Monoclinic TiMoIr3Co3 from first principles

The starting structure is that of TaMoCo6 (P-6m2), with half of the Co replaced by Ir and Ta replaced by Ti in one ordered arrangement.

Method
The DFT code relaxed the cell in PBE, with the DFT code's soft PAW datasets, plane waves to 420 eV, Gaussian smearing of 0.1 eV. A copy was also relaxed with the machine-learned potential SevenNet-l3i5 and r2SCAN.

Computing times, on virtual CPUs of a shared Intel Xeon (Granite Rapids) server
Method | k-points | One run
PBE | 8×8×8 | 74 s on 8 CPUs
r2SCAN | 8×8×8 | 83 s on 4 CPUs
SevenNet-l3i5 | n/a | under 1 s on 1 CPU
One run is the wall time to compute the 8-atom cell from scratch, at fixed geometry with those k-points, plus any analysis of its bands, orbitals and charges, which differs between methods.

The density of states is a broadened average over interpolated bands, and can be 20% or more from the value at the Fermi level itself. The properties listed below are for a state with no moment on Co.

Properties
Property | PBE | SevenNet-l3i5 | r2SCAN
Formation energy (eV/atom) | −0.355 | −0.340 | −0.287
Bulk modulus (GPa) | n/a | 250 | n/a
Density of states within 0.4 eV of E_F (states/eV per atom) | 0.87 | n/a | 0.72

Stability
At 0 K, SevenNet-l3i5 finds no imaginary vibration in a supercell of 64 atoms.

Structure
The crystal is monoclinic (Pm). Its primitive cell in POSCAR format:
TiMoIr3Co3
1.0
5.3314 0 -0.0105
0 4.2626 0
-2.6748 0 4.6404
Ti Co Mo Ir
1 3 1 3
Direct
0.6621 0.5 0.3314
0.3225 0 0.1544
0.1687 0.5 0.8408
0.6673 0.5 0.8331
0.3356 0 0.6775
0.8297 0 0.1559
0.8403 0 0.6755
0.1737 0.5 0.3314